Relaxed structures: LaYCr2O6

A uniaxial stress strained LaYCr2O6 along [0001]. Positive strain is tensile. The atoms and the rest of the lattice relaxed, so that the only stress is the imposed one.

LaYCr2O6 (R3), -1% uniaxial strain along [0001], spin-polarized, relaxed in PBE (VASP):
{"group": "R3", "cell": {"a": 5.528, "c": 12.975}, "sites": [["Cr", "3a", 0, 0, 0.25], ["Cr", "3a", 0, 0, 0.7501], ["La", "3a", 0, 0, 0.5002], ["O", "9b", 0.0746, 0.3334, 0.3332], ["O", "9b", 0.0967, 0.7626, 0.8329], ["Y", "3a", 0, 0, 0.0012]]}

LaYCr2O6 (R3), +1% uniaxial strain along [0001], spin-polarized, relaxed in PBE (VASP):
{"group": "R3", "cell": {"a": 5.506, "c": 13.237}, "sites": [["Cr", "3a", 0, 0, 0.2508], ["Cr", "3a", 0, 0, 0.7494], ["La", "3a", 0, 0, 0.5039], ["O", "9b", 0.076, 0.3344, 0.3317], ["O", "9b", 0.1023, 0.7589, 0.8277], ["Y", "3a", 0, 0, 0.018]]}

LaYCr2O6 (R3), +2% uniaxial strain along [0001], spin-polarized, relaxed in PBE (VASP):
{"group": "R3", "cell": {"a": 5.493, "c": 13.368}, "sites": [["Cr", "3a", 0, 0, 0.2508], ["Cr", "3a", 0, 0, 0.7491], ["La", "3a", 0, 0, 0.5049], ["O", "9b", 0.0764, 0.3347, 0.3313], ["O", "9b", 0.1033, 0.7592, 0.8271], ["Y", "3a", 0, 0, 0.0201]]}

LaYCr2O6 (R3), +2% uniaxial strain along [0001], other dimensions held, spin-polarized, relaxed in PBE (VASP):
{"group": "R3", "cell": {"a": 5.514, "c": 13.368}, "sites": [["Cr", "3a", 0, 0, 0.2508], ["Cr", "3a", 0, 0, 0.7491], ["La", "3a", 0, 0, 0.5049], ["O", "9b", 0.0758, 0.3348, 0.3313], ["O", "9b", 0.1025, 0.7581, 0.827], ["Y", "3a", 0, 0, 0.0202]]}
